Relaxed structures from a DFT study of Sb on Ga's site in ZnInGaO4 (R3m)

They can include metastable forms and reference structures, such as a clean host or a free molecule. Learned potentials proposed many of the starting structures, and made any amorphous part.

A periodic cell (Ga8In9O36SbZn9, charge +2), relaxed in r2SCAN:
63
Lattice="-4.966 -8.6013 0 4.966 -8.6013 0 -1.6553 -4.7785 8.5883" pbc="T T T"
Zn -0.003 -5.737 0
O 1.659 -12.43 0.55
O 1.655 -6.695 0.548
O 0.012 -15.288 0.568
O -1.648 -12.425 0.569
O -3.305 -9.564 0.552
O 0.003 -9.571 0.568
O 3.31 -9.575 0.567
O -1.66 -6.693 0.585
O -0.003 -3.823 0.585
O 0.008 -17.209 2.513
Ga -0.044 -15.324 2.523
O 1.659 -14.352 2.511
O -1.661 -14.342 2.504
Ga -1.705 -12.45 2.527
Sb 1.653 -12.425 2.515
O -3.307 -11.466 2.519
O -0.013 -11.463 2.49
O 3.324 -11.466 2.507
Ga -3.305 -9.562 2.513
Ga -0.004 -9.505 2.526
Ga 3.315 -9.505 2.522
O -1.657 -8.608 2.52
O 1.656 -8.596 2.507
Ga -1.605 -6.726 2.538
Ga 1.656 -6.692 2.517
O 0.011 -5.742 2.514
Ga 0.054 -3.851 2.537
O -1.668 -18.192 4.456
O -3.312 -15.291 4.467
O 0.02 -15.265 4.457
O -4.995 -12.416 4.471
O -1.621 -12.411 4.464
O 1.645 -12.418 4.465
O -3.308 -9.56 4.457
O 0.004 -9.596 4.463
O -1.675 -6.67 4.472
In -0.003 -17.202 5.495
In -1.66 -14.329 5.532
In -3.307 -11.465 5.527
In -1.656 -8.607 5.527
In 1.647 -8.603 5.529
In 1.654 -14.365 5.614
In 3.335 -11.451 5.615
In -0.04 -11.445 5.644
In 0.003 -5.733 5.552
O -1.645 -16.254 6.572
O -3.308 -13.366 6.599
O 0.004 -13.381 6.61
O -4.944 -10.484 6.6
O -1.693 -10.491 6.629
O 1.657 -10.515 6.611
O -3.325 -7.68 6.599
O -0.01 -7.654 6.597
O -1.67 -4.769 6.613
Zn -1.74 -16.205 8.497
Zn -4.952 -10.6 8.521
Zn -3.237 -7.623 8.521
Zn -6.612 -13.389 8.585
Zn -3.31 -13.383 8.563
Zn -0.001 -13.382 8.581
Zn 1.652 -10.517 8.583
Zn -0.002 -7.649 8.562

A periodic cell (Ga8In9O36SbZn9), relaxed in r2SCAN:
63
Lattice="-4.966 -8.6013 0 4.966 -8.6013 0 -1.6553 -4.7785 8.5883" pbc="T T T"
Zn -4.958 -8.609 0.006
O 1.65 -12.423 0.332
O -0.004 -15.289 0.539
O -1.677 -12.441 0.533
O 3.305 -9.56 0.539
O -0.002 -9.54 0.534
O -1.638 -6.698 0.534
O 1.658 -6.698 0.535
O 0.014 -3.841 0.533
O -3.299 -9.567 0.555
O 0.002 -17.202 2.487
Ga -0.025 -15.321 2.518
O 1.669 -14.485 2.485
O -1.663 -14.344 2.495
Ga -1.718 -12.439 2.512
Sb 1.631 -12.4 2.476
O -3.32 -11.468 2.516
O -0.195 -11.362 2.48
O 3.464 -11.401 2.49
Ga -3.309 -9.559 2.516
Ga -0.021 -9.5 2.512
Ga 3.326 -9.518 2.519
O -1.662 -8.593 2.515
O 1.657 -8.595 2.496
Ga -1.615 -6.72 2.516
Ga 1.659 -6.695 2.508
O 0.015 -5.745 2.482
Ga 0.05 -3.846 2.516
O -1.659 -18.162 4.471
O -3.314 -15.292 4.456
O 0.003 -15.288 4.47
O -4.973 -12.45 4.474
O -1.647 -12.44 4.472
O -3.317 -9.556 4.46
O 0.015 -9.561 4.471
O -1.642 -6.673 4.472
O 1.662 -12.429 4.592
In -1.661 -14.337 5.531
In -3.307 -11.482 5.512
In -1.644 -8.601 5.511
In 1.65 -8.6 5.531
In -0.008 -17.201 5.55
In 1.662 -14.353 5.602
In -0.019 -11.459 5.608
In 3.329 -11.467 5.601
In 0.005 -5.739 5.556
O -1.675 -16.237 6.577
O -3.311 -13.379 6.595
O -0.017 -13.391 6.609
O -4.948 -10.523 6.58
O -1.676 -10.503 6.589
O 1.655 -10.495 6.608
O -3.294 -7.658 6.579
O -0.004 -7.647 6.595
O -1.639 -4.789 6.635
Zn -1.728 -16.213 8.524
Zn -3.312 -13.381 8.548
Zn -4.953 -10.573 8.528
Zn -3.25 -7.631 8.527
Zn -0.002 -7.649 8.548
Zn -0.002 -13.387 8.565
Zn -1.649 -10.522 8.553
Zn 1.653 -10.52 8.563

A periodic cell (Ga8In9O36SbZn9, charge +1, atomic moments summing to 0.8 μB), relaxed in r2SCAN:
63
Lattice="-4.966 -8.6013 0 4.966 -8.6013 0 -1.6553 -4.7785 8.5883" pbc="T T T"
Zn -4.955 -8.607 0.002
O 1.657 -12.424 0.482
O 1.659 -6.694 0.546
O 0.011 -15.287 0.56
O -1.654 -12.426 0.555
O -3.3 -9.564 0.555
O 0.001 -9.559 0.556
O 3.313 -9.566 0.559
O -1.647 -6.697 0.568
O 0.01 -3.828 0.566
O 0.008 -17.204 2.505
Ga -0.035 -15.32 2.524
O 1.666 -14.399 2.501
O -1.66 -14.342 2.499
Ga -1.701 -12.445 2.523
Sb 1.654 -12.417 2.507
O -3.305 -11.467 2.518
O -0.064 -11.431 2.488
O 3.379 -11.441 2.499
Ga -3.303 -9.56 2.517
Ga -0.004 -9.505 2.523
Ga 3.321 -9.508 2.525
O -1.653 -8.603 2.518
O 1.66 -8.592 2.501
Ga -1.604 -6.723 2.532
Ga 1.66 -6.692 2.518
O 0.018 -5.743 2.503
Ga 0.058 -3.849 2.532
O -1.657 -18.178 4.465
O -3.309 -15.291 4.467
O 0.017 -15.276 4.465
O -4.981 -12.427 4.474
O -1.629 -12.421 4.469
O 1.659 -12.423 4.514
O -3.308 -9.557 4.46
O 0.011 -9.581 4.468
O -1.66 -6.674 4.474
In 0.004 -17.205 5.517
In -1.655 -14.332 5.531
In -3.306 -11.467 5.521
In -1.652 -8.605 5.521
In 1.655 -8.602 5.529
In 1.66 -14.365 5.609
In -0.026 -11.451 5.628
In 3.342 -11.452 5.611
In 0.005 -5.734 5.55
O -1.649 -16.248 6.576
O -3.307 -13.37 6.596
O 0.003 -13.384 6.614
O -4.942 -10.497 6.601
O -1.679 -10.497 6.616
O 1.662 -10.511 6.615
O -3.309 -7.669 6.599
O -0.004 -7.651 6.593
O -1.659 -4.774 6.623
Zn -1.725 -16.209 8.508
Zn -4.947 -10.586 8.53
Zn -3.234 -7.623 8.529
Zn -3.309 -13.382 8.556
Zn 0.001 -13.382 8.58
Zn -1.652 -10.516 8.579
Zn 1.656 -10.515 8.582
Zn 0.002 -7.647 8.555

A periodic cell (Ga24In25O100SbZn25, charge +2), relaxed in r2SCAN:
175
Lattice="-8.2766 -4.7785 8.5883 0 9.557 8.5883 -8.2766 4.7785 -8.5883" pbc="T T T"
Ga -9.928 3.824 -6.065
Ga -6.624 3.824 -6.065
O -8.276 4.778 -6.067
Ga -8.276 6.686 -6.065
O -9.935 3.821 -4.112
O -6.619 3.821 -4.112
O -8.277 6.693 -4.112
In -9.939 1.91 -3.055
In -6.616 1.91 -3.055
In -11.592 4.774 -3.055
In -8.277 4.779 -3.076
In -4.962 4.775 -3.055
In -9.93 7.652 -3.055
In -6.623 7.652 -3.055
In -13.247 1.908 -3.035
In -3.307 1.909 -3.035
In -8.276 10.518 -3.035
O -11.583 2.87 -1.975
O -8.277 2.872 -1.994
O -4.972 2.87 -1.975
O -9.928 5.732 -1.994
O -6.626 5.733 -1.994
O -8.277 8.596 -1.975
Zn -8.273 2.765 -0.077
Zn -10.022 5.786 -0.077
Zn -6.533 5.782 -0.076
Zn -11.597 2.861 -0.016
Zn -4.953 2.86 -0.016
Zn -8.276 8.613 -0.017
O -8.274 4.777 0.55
O -13.241 1.912 0.559
O -9.926 1.915 0.579
O -6.624 1.914 0.581
O -3.31 1.911 0.56
O -11.582 4.781 0.58
O -4.97 4.78 0.581
O -9.931 7.64 0.58
O -6.622 7.639 0.579
O -8.277 10.511 0.559
Ga -11.598 -0.964 2.526
Ga -8.276 -0.968 2.527
Ga -4.953 -0.965 2.527
O -13.245 -0.003 2.515
O -9.936 -0.021 2.512
O -6.615 -0.021 2.513
O -3.306 -0.003 2.517
Ga -13.262 1.899 2.525
Ga -9.991 1.856 2.536
Ga -6.559 1.856 2.537
Ga -3.289 1.899 2.526
O -14.9 2.865 2.515
O -11.6 2.859 2.515
O -8.275 2.851 2.507
O -4.951 2.858 2.517
O -1.65 2.865 2.516
Ga -14.91 4.772 2.527
Ga -11.663 4.753 2.537
Sb -8.276 4.779 2.508
Ga -4.887 4.753 2.537
Ga -1.641 4.772 2.527
O -13.261 5.739 2.511
O -9.944 5.741 2.503
O -6.607 5.741 2.507
O -3.289 5.739 2.513
Ga -13.252 7.651 2.527
Ga -9.947 7.725 2.537
Ga -6.603 7.725 2.535
Ga -3.299 7.651 2.527
O -11.6 8.615 2.511
O -8.276 8.617 2.516
O -4.95 8.616 2.512
Ga -11.588 10.527 2.527
Ga -8.276 10.536 2.525
Ga -4.964 10.527 2.526
O -9.931 11.472 2.515
O -6.62 11.472 2.515
O -11.587 -0.958 4.477
O -8.277 -0.954 4.473
O -4.968 -0.959 4.478
O -13.241 1.913 4.477
O -9.911 1.925 4.47
O -6.642 1.924 4.471
O -3.313 1.913 4.478
O -14.9 4.781 4.476
O -11.565 4.792 4.47
O -8.277 4.779 4.459
O -4.988 4.79 4.471
O -1.654 4.782 4.477
O -13.242 7.645 4.473
O -9.933 7.62 4.47
O -6.623 7.621 4.47
O -3.312 7.645 4.473
O -11.591 10.514 4.476
O -8.277 10.51 4.477
O -4.964 10.514 4.477
In -8.278 -2.871 5.548
In -11.593 2.865 5.548
In -4.962 2.865 5.549
In -14.902 8.603 5.548
In -8.277 8.607 5.547
In -1.653 8.604 5.548
In -9.934 -0.016 5.551
In -6.621 -0.017 5.552
In -8.277 2.821 5.633
In -13.259 5.741 5.55
In -3.296 5.742 5.551
In -9.973 5.758 5.636
In -6.582 5.757 5.634
In -11.602 8.612 5.55
In -4.953 8.611 5.551
O -9.933 -1.916 6.611
O -6.622 -1.917 6.611
O -8.277 0.925 6.627
O -11.583 0.959 6.606
O -4.971 0.958 6.606
O -13.238 3.826 6.606
O -9.922 3.829 6.609
O -6.633 3.829 6.609
O -3.316 3.826 6.607
O -14.903 6.693 6.611
O -11.616 6.707 6.626
O -8.277 6.678 6.609
O -4.94 6.706 6.627
O -1.651 6.693 6.611
O -13.248 9.559 6.611
O -9.933 9.551 6.606
O -6.622 9.551 6.606
O -3.307 9.56 6.611
Zn -9.927 -1.919 8.576
Zn -6.625 -1.919 8.576
Zn -8.276 0.937 8.6
Zn -11.569 0.957 8.574
Zn -4.983 0.957 8.574
Zn -13.233 3.837 8.574
Zn -9.933 3.822 8.6
Zn -6.62 3.822 8.599
Zn -3.32 3.837 8.574
Zn -14.903 6.697 8.576
Zn -11.604 6.699 8.601
Zn -8.276 6.691 8.6
Zn -4.95 6.699 8.601
Zn -1.651 6.697 8.576
Zn -9.939 9.542 8.574
Zn -6.613 9.54 8.574
Zn -13.251 9.558 8.576
Zn -3.302 9.557 8.576
O -8.276 -2.871 9.146
O -9.937 -0.01 9.148
O -6.616 -0.01 9.147
O -11.594 2.863 9.143
O -8.277 2.859 9.135
O -4.96 2.863 9.143
O -13.254 5.734 9.147
O -9.939 5.739 9.134
O -6.614 5.738 9.135
O -3.299 5.734 9.147
O -14.901 8.603 9.146
O -11.593 8.612 9.147
O -8.276 8.609 9.144
O -4.959 8.611 9.148
O -1.652 8.603 9.146
O -8.275 0.955 11.088
Ga -8.276 2.866 11.114
O -9.928 3.824 11.082
O -6.623 3.824 11.083
Ga -9.931 5.734 11.113
Ga -6.62 5.734 11.114
O -11.586 6.689 11.087
O -8.276 6.686 11.082
O -4.965 6.689 11.088
O -8.278 2.868 13.06
O -9.933 5.734 13.059
O -6.622 5.734 13.06
O -8.277 4.778 15.195
Zn -8.277 4.779 17.162

A periodic cell (Ga24In25O100SbZn25), relaxed in r2SCAN:
175
Lattice="-8.2766 -4.7785 8.5883 0 9.557 8.5883 -8.2766 4.7785 -8.5883" pbc="T T T"
Ga -9.926 3.824 -6.062
Ga -6.624 3.824 -6.062
O -8.275 4.777 -6.082
Ga -8.275 6.684 -6.062
O -9.928 3.826 -4.113
O -6.624 3.825 -4.114
O -8.277 6.684 -4.113
In -13.242 1.911 -3.034
In -9.935 1.91 -3.049
In -6.617 1.91 -3.05
In -3.309 1.911 -3.035
In -11.589 4.776 -3.047
In -8.276 4.778 -3.023
In -4.962 4.775 -3.05
In -9.931 7.648 -3.046
In -6.622 7.648 -3.048
In -8.276 10.511 -3.033
O -8.275 2.847 -2.004
O -11.586 2.866 -1.984
O -4.964 2.866 -1.984
O -9.949 5.743 -1.998
O -6.603 5.742 -2.003
O -8.276 8.6 -1.983
Zn -8.272 2.798 -0.054
Zn -6.555 5.767 -0.053
Zn -11.594 2.86 -0.02
Zn -4.954 2.86 -0.019
Zn -10.006 5.776 -0.048
Zn -8.274 8.61 -0.019
O -8.277 4.78 0.346
O -11.615 4.764 0.547
O -4.944 4.766 0.549
O -9.933 7.675 0.548
O -13.248 1.906 0.555
O -9.945 1.904 0.554
O -6.603 1.901 0.551
O -3.301 1.905 0.556
O -6.621 7.663 0.554
O -8.275 10.52 0.555
Ga -11.597 -0.965 2.527
Ga -8.276 -0.957 2.53
Ga -4.954 -0.965 2.528
O -13.245 -0.004 2.509
O -9.944 -0.028 2.513
O -6.605 -0.031 2.515
O -3.305 -0.004 2.511
Ga -13.251 1.904 2.525
Ga -9.968 1.863 2.534
Ga -6.576 1.857 2.535
Ga -3.298 1.903 2.527
O -8.267 2.713 2.497
O -14.901 2.863 2.51
O -11.598 2.86 2.508
O -4.951 2.859 2.506
O -1.649 2.864 2.511
Ga -14.917 4.771 2.528
Ga -11.671 4.768 2.533
Sb -8.293 4.8 2.49
Ga -4.889 4.766 2.534
Ga -1.638 4.772 2.528
O -13.288 5.737 2.515
O -3.27 5.736 2.515
O -10.129 5.843 2.496
O -6.461 5.811 2.501
Ga -13.243 7.646 2.532
Ga -3.308 7.646 2.531
Ga -9.964 7.72 2.532
Ga -6.593 7.705 2.534
O -11.612 8.639 2.515
O -8.275 8.614 2.508
O -4.945 8.63 2.513
Ga -11.591 10.533 2.528
Ga -8.275 10.523 2.525
Ga -4.962 10.528 2.527
O -9.931 11.472 2.51
O -6.619 11.472 2.509
O -11.588 -0.96 4.477
O -8.276 -0.953 4.479
O -4.962 -0.959 4.478
O -13.24 1.912 4.472
O -9.931 1.916 4.489
O -6.618 1.912 4.491
O -3.313 1.912 4.473
O -14.905 4.776 4.479
O -11.594 4.771 4.495
O -4.961 4.772 4.494
O -1.649 4.776 4.479
O -13.239 7.643 4.48
O -6.625 7.646 4.491
O -3.313 7.643 4.479
O -9.929 7.653 4.494
O -11.589 10.52 4.478
O -8.276 10.509 4.472
O -4.963 10.517 4.477
O -8.275 4.775 4.606
In -14.898 8.601 5.55
In -1.654 8.601 5.55
In -8.276 -2.869 5.55
In -9.936 -0.004 5.55
In -6.616 -0.004 5.551
In -8.275 2.842 5.626
In -11.592 2.865 5.561
In -4.961 2.863 5.564
In -13.25 5.731 5.554
In -9.956 5.747 5.621
In -6.598 5.745 5.623
In -3.303 5.731 5.553
In -11.588 8.608 5.553
In -8.277 8.606 5.561
In -4.964 8.607 5.551
O -9.929 -1.914 6.608
O -6.622 -1.915 6.609
O -11.587 0.95 6.61
O -8.276 0.934 6.626
O -4.965 0.949 6.613
O -13.251 3.822 6.615
O -9.95 3.814 6.643
O -6.603 3.812 6.646
O -3.303 3.823 6.615
O -14.9 6.693 6.609
O -11.606 6.701 6.627
O -8.277 6.709 6.642
O -4.948 6.7 6.626
O -1.653 6.692 6.609
O -13.246 9.557 6.609
O -9.936 9.564 6.614
O -6.617 9.56 6.611
O -3.307 9.556 6.609
Zn -9.928 -1.916 8.575
Zn -6.623 -1.916 8.575
Zn -8.278 0.949 8.592
Zn -11.572 0.954 8.576
Zn -4.986 0.954 8.578
Zn -13.237 3.833 8.579
Zn -9.937 3.819 8.606
Zn -6.615 3.819 8.608
Zn -3.318 3.84 8.579
Zn -14.899 6.694 8.576
Zn -11.591 6.693 8.593
Zn -8.276 6.697 8.605
Zn -4.962 6.695 8.592
Zn -1.652 6.694 8.576
Zn -9.937 9.549 8.578
Zn -6.614 9.547 8.576
Zn -13.246 9.556 8.575
Zn -3.305 9.555 8.575
O -8.276 -2.871 9.144
O -9.927 -0.011 9.146
O -6.631 -0.011 9.145
O -13.246 5.743 9.145
O -9.934 5.736 9.15
O -3.307 5.748 9.145
O -14.9 8.603 9.143
O -11.595 8.602 9.145
O -4.956 8.603 9.146
O -1.652 8.603 9.144
O -11.595 2.861 9.154
O -8.276 2.862 9.15
O -4.957 2.861 9.154
O -6.617 5.737 9.15
O -8.275 8.611 9.153
O -8.277 0.958 11.098
Ga -8.276 2.867 11.118
O -9.93 3.823 11.097
O -6.621 3.823 11.097
Ga -9.931 5.734 11.118
Ga -6.621 5.734 11.118
O -11.583 6.689 11.096
O -8.275 6.689 11.097
O -4.969 6.69 11.098
O -8.276 2.866 13.066
O -9.932 5.734 13.065
O -6.62 5.734 13.066
O -8.276 4.778 15.196
Zn -8.276 4.778 17.164

A periodic cell (Ga24In25O100SbZn25, charge +1, atomic moments summing to 0.8 μB), relaxed in r2SCAN:
175
Lattice="-8.2766 -4.7785 8.5883 0 9.557 8.5883 -8.2766 4.7785 -8.5883" pbc="T T T"
Ga -9.928 3.823 -6.067
Ga -6.623 3.824 -6.067
O -8.276 4.778 -6.076
Ga -8.275 6.686 -6.067
O -9.931 3.823 -4.117
O -6.622 3.823 -4.118
O -8.276 6.689 -4.117
In -9.937 1.911 -3.051
In -6.617 1.911 -3.053
In -11.59 4.774 -3.053
In -8.276 4.778 -3.061
In -4.963 4.775 -3.052
In -9.929 7.65 -3.052
In -6.623 7.65 -3.051
In -13.244 1.911 -3.035
In -3.309 1.911 -3.035
In -8.277 10.514 -3.035
O -11.584 2.869 -1.981
O -8.277 2.865 -1.998
O -4.97 2.869 -1.981
O -9.933 5.734 -1.996
O -6.62 5.735 -1.997
O -8.277 8.597 -1.98
Zn -8.274 2.777 -0.067
Zn -10.012 5.779 -0.067
Zn -6.54 5.777 -0.066
Zn -11.598 2.86 -0.019
Zn -4.951 2.858 -0.02
Zn -8.276 8.614 -0.019
O -8.274 4.777 0.473
O -13.246 1.909 0.556
O -9.936 1.909 0.567
O -6.614 1.907 0.565
O -3.304 1.907 0.557
O -11.594 4.774 0.565
O -4.958 4.774 0.565
O -9.932 7.653 0.566
O -6.621 7.651 0.567
O -8.276 10.516 0.556
Ga -11.597 -0.965 2.526
Ga -8.276 -0.964 2.53
Ga -4.954 -0.966 2.527
O -13.245 -0.003 2.511
O -9.94 -0.024 2.512
O -6.611 -0.025 2.513
O -3.306 -0.004 2.512
Ga -13.258 1.901 2.524
Ga -9.982 1.859 2.536
Ga -6.567 1.858 2.536
Ga -3.292 1.9 2.525
O -8.273 2.79 2.5
O -14.901 2.865 2.511
O -11.601 2.859 2.509
O -4.949 2.858 2.508
O -1.649 2.865 2.512
Ga -14.911 4.773 2.527
Ga -11.66 4.76 2.536
Sb -8.277 4.782 2.507
Ga -4.891 4.758 2.536
Ga -1.64 4.774 2.527
O -13.268 5.738 2.513
O -3.283 5.738 2.513
O -10.008 5.776 2.498
O -6.547 5.771 2.5
Ga -13.248 7.649 2.53
Ga -3.303 7.649 2.53
Ga -9.952 7.717 2.536
Ga -6.6 7.716 2.536
O -11.603 8.621 2.513
O -8.276 8.617 2.509
O -4.948 8.621 2.512
Ga -11.589 10.527 2.527
Ga -8.276 10.531 2.524
Ga -4.963 10.527 2.526
O -9.932 11.471 2.511
O -6.62 11.472 2.511
O -11.589 -0.958 4.476
O -8.277 -0.953 4.478
O -4.964 -0.958 4.477
O -13.241 1.913 4.474
O -9.922 1.921 4.479
O -6.631 1.92 4.479
O -3.312 1.912 4.474
O -14.901 4.778 4.477
O -11.576 4.782 4.482
O -8.277 4.779 4.52
O -4.977 4.782 4.48
O -1.652 4.778 4.477
O -13.241 7.644 4.478
O -9.93 7.633 4.481
O -6.624 7.632 4.48
O -3.313 7.644 4.478
O -11.589 10.515 4.477
O -8.277 10.51 4.474
O -4.965 10.515 4.476
In -8.277 -2.872 5.549
In -14.902 8.603 5.549
In -1.652 8.603 5.549
In -9.935 -0.01 5.551
In -6.617 -0.01 5.552
In -8.277 2.829 5.628
In -11.591 2.865 5.556
In -4.961 2.864 5.557
In -13.253 5.736 5.552
In -3.3 5.736 5.552
In -9.966 5.753 5.63
In -6.589 5.753 5.628
In -11.594 8.609 5.552
In -8.277 8.605 5.555
In -4.96 8.609 5.551
O -9.931 -1.915 6.608
O -6.622 -1.915 6.609
O -8.277 0.929 6.627
O -11.587 0.955 6.608
O -4.966 0.954 6.609
O -13.244 3.823 6.609
O -9.93 3.824 6.625
O -6.624 3.824 6.624
O -3.309 3.823 6.609
O -14.901 6.692 6.608
O -11.611 6.704 6.629
O -8.277 6.687 6.625
O -4.943 6.703 6.628
O -1.652 6.692 6.609
O -13.247 9.558 6.608
O -9.934 9.557 6.609
O -6.621 9.557 6.608
O -3.307 9.558 6.608
Zn -9.927 -1.917 8.575
Zn -6.625 -1.917 8.575
Zn -8.276 0.944 8.597
Zn -11.57 0.956 8.575
Zn -4.982 0.955 8.576
Zn -13.234 3.836 8.576
Zn -9.934 3.82 8.601
Zn -6.618 3.821 8.601
Zn -3.318 3.836 8.576
Zn -14.901 6.696 8.575
Zn -11.597 6.696 8.598
Zn -8.276 6.694 8.601
Zn -4.956 6.695 8.597
Zn -1.652 6.695 8.575
Zn -9.939 9.544 8.576
Zn -6.613 9.543 8.575
Zn -13.249 9.556 8.575
Zn -3.303 9.555 8.575
O -8.276 -2.871 9.143
O -9.931 -0.01 9.147
O -6.621 -0.009 9.147
O -11.594 2.863 9.149
O -8.276 2.861 9.143
O -4.959 2.863 9.149
O -13.251 5.739 9.147
O -9.936 5.737 9.142
O -6.616 5.737 9.143
O -3.303 5.739 9.147
O -14.901 8.603 9.143
O -11.595 8.607 9.147
O -8.276 8.609 9.149
O -4.958 8.606 9.147
O -1.652 8.602 9.143
O -8.275 0.957 11.095
Ga -8.276 2.866 11.117
O -9.929 3.823 11.092
O -6.622 3.823 11.092
Ga -9.931 5.734 11.116
Ga -6.621 5.734 11.117
O -11.585 6.689 11.094
O -8.275 6.687 11.091
O -4.966 6.688 11.095
O -8.277 2.865 13.064
O -9.934 5.735 13.064
O -6.62 5.735 13.064
O -8.277 4.778 15.196
Zn -8.276 4.779 17.162

A periodic cell (Ga8In9O36SbZn9, charge +2), relaxed in HSE06:
63
Lattice="-4.966 -8.6013 0 4.966 -8.6013 0 -1.6553 -4.7785 8.5883" pbc="T T T"
O 0.008 -15.286 0.579
O -1.649 -12.421 0.576
O 1.656 -12.427 0.566
O -3.31 -9.56 0.564
O -0.001 -9.568 0.576
O 3.307 -9.57 0.578
O -1.663 -6.691 0.592
O 1.652 -6.691 0.555
O -0.005 -3.819 0.592
O 0.005 -17.207 2.518
Ga -0.051 -15.327 2.53
O -1.663 -14.343 2.51
O 1.658 -14.338 2.511
Ga -1.708 -12.453 2.531
Sb 1.655 -12.426 2.517
O -3.306 -11.469 2.525
O 0.001 -11.47 2.501
O 3.312 -11.472 2.51
Ga -3.306 -9.562 2.523
Ga -0.003 -9.5 2.531
Ga 3.315 -9.498 2.53
O -1.654 -8.608 2.525
O 1.656 -8.593 2.511
Ga -1.6 -6.729 2.541
Ga 1.655 -6.692 2.524
O 0.012 -5.743 2.516
Ga 0.06 -3.854 2.54
O 1.652 -12.424 4.448
O -1.66 -18.188 4.46
O -3.311 -15.293 4.473
O 0.021 -15.276 4.461
O -4.99 -12.418 4.471
O -1.624 -12.415 4.465
O -3.308 -9.561 4.468
O 0.006 -9.592 4.465
O -1.674 -6.676 4.471
In 0.001 -17.205 5.502
In -1.658 -14.331 5.522
In -3.305 -11.47 5.522
In -1.653 -8.608 5.522
In 1.649 -8.604 5.521
In 0.002 -5.737 5.543
In 1.654 -14.37 5.604
In 3.339 -11.452 5.605
In -0.037 -11.448 5.628
O -1.647 -16.252 6.567
O -3.31 -13.37 6.588
O 0.011 -13.378 6.593
O -4.95 -10.495 6.595
O -1.683 -10.498 6.613
O 1.658 -10.524 6.594
O -3.319 -7.669 6.595
O -0.009 -7.653 6.587
O -1.675 -4.768 6.598
Zn -1.742 -16.2 8.496
Zn -4.958 -10.603 8.521
Zn -3.233 -7.613 8.521
Zn -3.316 -13.381 8.561
Zn -0.005 -13.377 8.576
Zn -1.661 -10.512 8.584
Zn 1.648 -10.514 8.577
Zn -0.004 -7.645 8.561
Zn -1.651 -4.784 8.581

A periodic cell (Ga8In9O36SbZn9), relaxed in HSE06:
63
Lattice="-4.966 -8.6013 0 4.966 -8.6013 0 -1.6553 -4.7785 8.5883" pbc="T T T"
Zn -4.96 -8.607 0.002
O 1.652 -12.426 0.323
O -0.006 -15.29 0.543
O -1.677 -12.437 0.534
O 3.305 -9.556 0.542
O -0.004 -9.54 0.536
O -1.64 -6.697 0.536
O 1.657 -6.695 0.543
O 0.013 -3.84 0.534
O -3.3 -9.567 0.559
O 0.003 -17.202 2.492
Ga -0.024 -15.322 2.522
O 1.67 -14.488 2.486
O -1.662 -14.344 2.504
Ga -1.721 -12.439 2.514
Sb 1.63 -12.398 2.471
O -3.321 -11.468 2.521
O -0.209 -11.355 2.483
O 3.471 -11.4 2.491
Ga -3.309 -9.56 2.517
Ga -0.024 -9.499 2.515
Ga 3.328 -9.52 2.522
O -1.663 -8.592 2.521
O 1.657 -8.598 2.504
Ga -1.616 -6.72 2.518
Ga 1.66 -6.697 2.512
O 0.016 -5.746 2.491
Ga 0.051 -3.846 2.518
O -1.654 -18.162 4.475
O -3.313 -15.293 4.46
O 0.004 -15.291 4.474
O -4.969 -12.449 4.477
O -1.65 -12.441 4.478
O -3.314 -9.558 4.457
O 0.013 -9.559 4.477
O -1.641 -6.677 4.475
O 1.663 -12.431 4.6
In 0.001 -17.204 5.546
In -1.656 -14.338 5.529
In -3.308 -11.476 5.511
In -1.652 -8.603 5.51
In 1.656 -8.603 5.528
In 0.004 -5.738 5.55
In 1.661 -14.354 5.596
In -0.016 -11.462 5.603
In 3.329 -11.467 5.594
O -1.671 -16.239 6.564
O -3.311 -13.379 6.587
O -0.016 -13.392 6.608
O -4.95 -10.526 6.568
O -1.67 -10.506 6.585
O 1.656 -10.496 6.606
O -3.293 -7.655 6.569
O -0.003 -7.649 6.584
O -1.638 -4.789 6.625
Zn -1.724 -16.213 8.518
Zn -3.314 -13.379 8.55
Zn -4.958 -10.574 8.523
Zn -3.253 -7.627 8.523
Zn -0.005 -7.649 8.548
Zn -0.004 -13.383 8.57
Zn -1.651 -10.52 8.556
Zn 1.651 -10.516 8.568

A periodic cell (Ga8In9O36SbZn9, charge +1, net moment 1 μB), relaxed in HSE06:
63
Lattice="-4.966 -8.6013 0 4.966 -8.6013 0 -1.6553 -4.7785 8.5883" pbc="T T T"
O 1.651 -12.425 0.473
O -0.001 -15.289 0.562
O -1.661 -12.427 0.561
O -3.308 -9.562 0.564
O -0.004 -9.556 0.56
O 3.306 -9.562 0.563
O -1.653 -6.694 0.566
O 1.653 -6.692 0.553
O 0.002 -3.828 0.568
O 0.001 -17.205 2.513
Ga -0.038 -15.322 2.527
O 1.661 -14.407 2.504
O -1.664 -14.342 2.512
Ga -1.708 -12.443 2.527
Sb 1.646 -12.42 2.502
O -3.313 -11.47 2.528
O -0.079 -11.426 2.5
O 3.378 -11.439 2.506
Ga -3.308 -9.56 2.521
Ga -0.012 -9.506 2.526
Ga 3.317 -9.51 2.528
O -1.657 -8.601 2.526
O 1.654 -8.595 2.51
Ga -1.612 -6.723 2.531
Ga 1.656 -6.693 2.521
O 0.011 -5.743 2.509
Ga 0.05 -3.847 2.533
O -1.661 -18.174 4.471
O -3.313 -15.292 4.469
O 0.01 -15.281 4.47
O -4.981 -12.432 4.478
O -1.639 -12.427 4.477
O 1.654 -12.426 4.518
O -3.312 -9.558 4.464
O 0.008 -9.574 4.475
O -1.659 -6.676 4.476
In 0.001 -17.202 5.525
In -1.657 -14.338 5.533
In -3.308 -11.467 5.525
In -1.656 -8.603 5.524
In 1.651 -8.6 5.534
In 1.654 -14.368 5.605
In -0.03 -11.452 5.623
In 3.334 -11.455 5.607
In 0 -5.741 5.551
O -1.657 -16.248 6.572
O -3.312 -13.374 6.589
O -0.001 -13.382 6.603
O -4.952 -10.505 6.588
O -1.678 -10.5 6.605
O 1.655 -10.511 6.604
O -3.31 -7.664 6.59
O -0.007 -7.651 6.593
O -1.662 -4.776 6.611
Zn -1.729 -16.209 8.511
Zn -4.959 -10.586 8.526
Zn -3.245 -7.619 8.527
Zn -3.315 -13.381 8.558
Zn -0.006 -13.379 8.577
Zn -1.658 -10.515 8.576
Zn 1.648 -10.514 8.577
Zn -0.005 -7.647 8.56
Zn -1.652 -4.783 8.584
